Computed properties of Hg3Zn3S2Te4 (P3m1)

Hg3Zn3S2Te4 was built from Cd3Zn3S2Te4 (P3m1; itself made from CdTe by substitution) by replacing Cd by Hg.

How was it computed?
We optimised the atoms and lattice with plane-wave r2SCAN in our DFT code, keeping the symmetry. For comparison we relaxed it with the hybrid HISS (our DFT code) and PBEsol (our DFT code).

Computing times, on virtual CPUs of a shared AMD EPYC server
Method | k-points | One run
r2SCAN (our DFT code) | 7×7×1 | 71 s on 1 CPU
PBEsol (our DFT code) | 7×7×1 | 35 s on 1 CPU
HISS (our DFT code) | 4×4×1 | 91 s on 2 CPUs
HSE06 (VASP) | 4×4×1 | not given
One run is the wall time to compute the 12-atom cell from scratch, at fixed geometry with those k-points, plus any analysis of its bands, orbitals and charges, which differs between methods. Semilocal runs correct the energies, forces and stresses of HISS (our DFT code) and HSE06 (VASP) for a coarse k-mesh, and a single run's time leaves them out.

A machine-learned potential finds that this structure, once disturbed, distorts and gains at least 13 meV per atom. Spin-orbit coupling is left out of the properties listed below, though the crystal holds Hg and Te. The formation energy's elemental references include the S8 molecule. HISS is a doubly range-separated hybrid on PBE, with exact exchange only at middle range.

Where are the atoms?
The crystal is trigonal (P3m1). Its primitive cell in extended XYZ format, in Å:
12
Lattice="3.7346 0 -2.1562 -3.7346 0 -2.1562 0 21.4598 0" pbc="T T T"
S 0 6.397 0
S 1.245 16.85 -2.156
Zn 0 10.941 0
Zn 1.245 14.518 -2.156
Zn 0 17.421 0
Hg 1.245 21.308 -2.156
Hg 0 3.872 0
Hg 1.245 7.22 -2.156
Te 1.245 2.625 -2.156
Te 1.245 10.048 -2.156
Te 0 13.589 0
Te 0 20.065 0

What does the calculation predict?
Property | Method and value
Band gap (eV) | r2SCAN gives 0.00, HISS gives 0.35, PBEsol gives 0.00
Formation energy (eV/atom) | r2SCAN gives −0.374, PBEsol gives −0.274
Volume per atom (Å³) | r2SCAN gives 28.80, HISS gives 28.44, PBEsol gives 28.08
Bulk modulus (GPa) | PBEsol gives 49

It has no band gap in r2SCAN. mBJ in the program VASP has no result, as it failed a test of convergence. The hybrid HSE06 in our DFT code has no result, as its electronic state failed the program's own checks.

What is known of its stability?
At 0 K, r2SCAN finds no imaginary vibration at the zone centre, though the machine-learned potential MACE-MPA-0 finds a vibration that is very soft or unstable.